Relaxed structures: LaRhSi3

In LaRhSi3, one Si atom in 15 (5-fold site) was replaced by Ga or Sb. All runs used one cell of 25 atoms, in which the atoms and the lattice relaxed.

Ga substituting for Si (5-fold site) in LaRhSi3 (I4mm), 1 in 15, relaxed in PBEsol:
{"group": "I4", "cell": {"a": 9.485, "c": 9.846}, "sites": [["Ga", "2a", 0, 0, 0.7918], ["La", "2a", 0, 0, 0.1962], ["La", "8c", 0.0999, 0.6996, 0.701], ["Rh", "2a", 0, 0, 0.5403], ["Rh", "8c", 0.1007, 0.698, 0.0462], ["Si", "4b", 0, 0.5, 0.4381], ["Si", "8c", 0.0993, 0.7003, 0.2865], ["Si", "8c", 0.1006, 0.1993, 0.437], ["Si", "8c", 0.1048, 0.2095, 0.9407]]}

Ga substituting for Si (5-fold site) in LaRhSi3 (I4mm), 1 in 15, relaxed in r2SCAN:
{"group": "I4", "cell": {"a": 9.562, "c": 9.913}, "sites": [["Ga", "2a", 0, 0, 0.7922], ["La", "2a", 0, 0, 0.1953], ["La", "8c", 0.0996, 0.6998, 0.7012], ["Rh", "2a", 0, 0, 0.5392], ["Rh", "8c", 0.1007, 0.6978, 0.0457], ["Si", "4b", 0, 0.5, 0.4383], ["Si", "8c", 0.0991, 0.7005, 0.287], ["Si", "8c", 0.1014, 0.199, 0.437], ["Si", "8c", 0.1059, 0.2114, 0.9407]]}

Sb substituting for Si (5-fold site) in LaRhSi3 (I4mm), 1 in 15, relaxed in PBEsol:
{"group": "I4", "cell": {"a": 9.586, "c": 9.826}, "sites": [["La", "2a", 0, 0, 0.1938], ["La", "8c", 0.0992, 0.696, 0.7026], ["Rh", "2a", 0, 0, 0.535], ["Rh", "8c", 0.1016, 0.6976, 0.0444], ["Sb", "2a", 0, 0, 0.7964], ["Si", "4b", 0, 0.5, 0.4378], ["Si", "8c", 0.0992, 0.7021, 0.2852], ["Si", "8c", 0.0995, 0.1997, 0.4348], ["Si", "8c", 0.1103, 0.2213, 0.9453]]}

Sb substituting for Si (5-fold site) in LaRhSi3 (I4mm), 1 in 15, relaxed in r2SCAN:
{"group": "I4", "cell": {"a": 9.662, "c": 9.903}, "sites": [["La", "2a", 0, 0, 0.1931], ["La", "8c", 0.0989, 0.6956, 0.703], ["Rh", "2a", 0, 0, 0.5337], ["Rh", "8c", 0.1017, 0.6974, 0.044], ["Sb", "2a", 0, 0, 0.7954], ["Si", "4b", 0, 0.5, 0.4384], ["Si", "8c", 0.0994, 0.7023, 0.2858], ["Si", "8c", 0.1008, 0.1991, 0.4348], ["Si", "8c", 0.1109, 0.2223, 0.9451]]}
